Relaxed structures: TaNb3O8

In TaNb3O8, every Nb atom was replaced by Ti, V, W or Ir. Each began in the structure of TaNb3O8, and the atoms and the lattice relaxed within its symmetry.

TaV3O8 (Cmmm), held on the lattice of TaNb3O8, spin-polarized, relaxed in PBE (VASP):
{"group": "Cmmm", "cell": {"a": 7.013, "b": 7.022, "c": 5.841}, "sites": [["O", "4i", 0, 0.3074, 0], ["O", "4j", 0, 0.3089, 0.5], ["O", "8o", 0.1927, 0, 0.2527], ["Ta", "2a", 0, 0, 0], ["V", "2d", 0, 0, 0.5], ["V", "4l", 0, 0.5, 0.2604]]}
